Relaxed structures: BaSrF2Cl2

In BaSrF2Cl2, one Cl atom in 8 (9-fold site) was replaced by S, Se or I. All runs used one cell of 24 atoms, in which the atoms and the lattice relaxed.

S substituting for Cl (9-fold site) in BaSrF2Cl2 (Imma), 1 in 8, spin-polarized, relaxed in PBE (VASP):
24
Lattice="-0.0217 4.3109 7.2266 0.0217 -4.3109 7.2266 8.6227 -0.0434 0" pbc="T T T"
Sr 6.467 -0.033 1.378
Ba 2.156 -0.011 1.455
Cl 6.467 -0.033 4.63
S 2.156 -0.011 4.808
Ba 4.338 -2.184 5.695
Ba 8.596 2.119 5.695
Sr 0.015 -2.139 5.817
Sr 4.297 2.117 5.817
F 8.594 -4.294 7.215
F 6.537 -2.237 7.233
F 2.119 -2.1 7.229
F 0.064 -0.047 7.246
F 4.247 0.026 7.246
F 2.193 2.078 7.229
F 6.397 2.172 7.233
F 4.341 4.229 7.215
Sr 2.156 -0.011 8.651
Ba 6.467 -0.033 8.737
Cl 0.028 -2.173 9.757
Cl 4.311 -2.197 9.817
Cl 0 2.176 9.817
Cl 4.284 2.151 9.757
Cl 2.156 -0.011 11.861
Cl 6.467 -0.033 11.902

Se substituting for Cl (9-fold site) in BaSrF2Cl2 (Imma), 1 in 8, spin-polarized, relaxed in PBE (VASP):
24
Lattice="-0.0262 4.3246 7.2536 0.0262 -4.3246 7.2536 8.6518 -0.0524 0" pbc="T T T"
Ba 2.163 -0.013 1.417
Sr 6.489 -0.039 1.407
Cl 6.489 -0.039 4.659
Se 2.163 -0.013 4.785
Ba 4.377 -2.214 5.726
Ba 8.601 2.135 5.726
Sr 8.649 -2.21 5.855
Sr 4.329 2.132 5.855
F 8.613 -4.314 7.248
F 4.365 4.236 7.248
F 6.562 -2.258 7.269
F 2.126 -2.106 7.253
F 0.061 -0.048 7.273
F 4.265 0.022 7.273
F 2.2 2.08 7.253
F 6.416 2.18 7.269
Sr 2.163 -0.013 8.678
Ba 6.489 -0.039 8.766
Cl 0.025 -2.173 9.791
Cl 4.335 -2.204 9.836
Cl 4.3 2.147 9.791
Cl -0.009 2.178 9.836
Cl 2.163 -0.013 11.926
Cl 6.489 -0.039 11.943

I substituting for Cl (9-fold site) in BaSrF2Cl2 (Imma), 1 in 8, relaxed in PBE (VASP):
24
Lattice="-0.0321 4.3403 7.3805 0.0321 -4.3403 7.3805 8.6858 -0.0642 0" pbc="T T T"
Ba 2.171 -0.016 1.358
Sr 6.514 -0.048 1.48
I 2.171 -0.016 4.689
Cl 6.514 -0.048 4.764
Ba 4.433 -2.253 5.87
Ba 8.596 2.156 5.87
Sr 8.652 -2.246 6.037
Sr 4.377 2.15 6.037
F 8.615 -4.34 7.391
F 6.585 -2.288 7.409
F 2.128 -2.119 7.374
F 0.029 -0.049 7.39
F 4.313 0.017 7.39
F 2.215 2.087 7.374
F 6.444 2.192 7.409
F 4.414 4.243 7.391
Sr 2.171 -0.016 8.759
Ba 6.514 -0.048 8.942
Cl 4.378 -2.193 9.949
Cl 8.651 2.097 9.949
Cl 8.685 -2.208 9.954
Cl 4.344 2.112 9.954
Cl 2.171 -0.016 12.217
Cl 6.514 -0.048 12.172
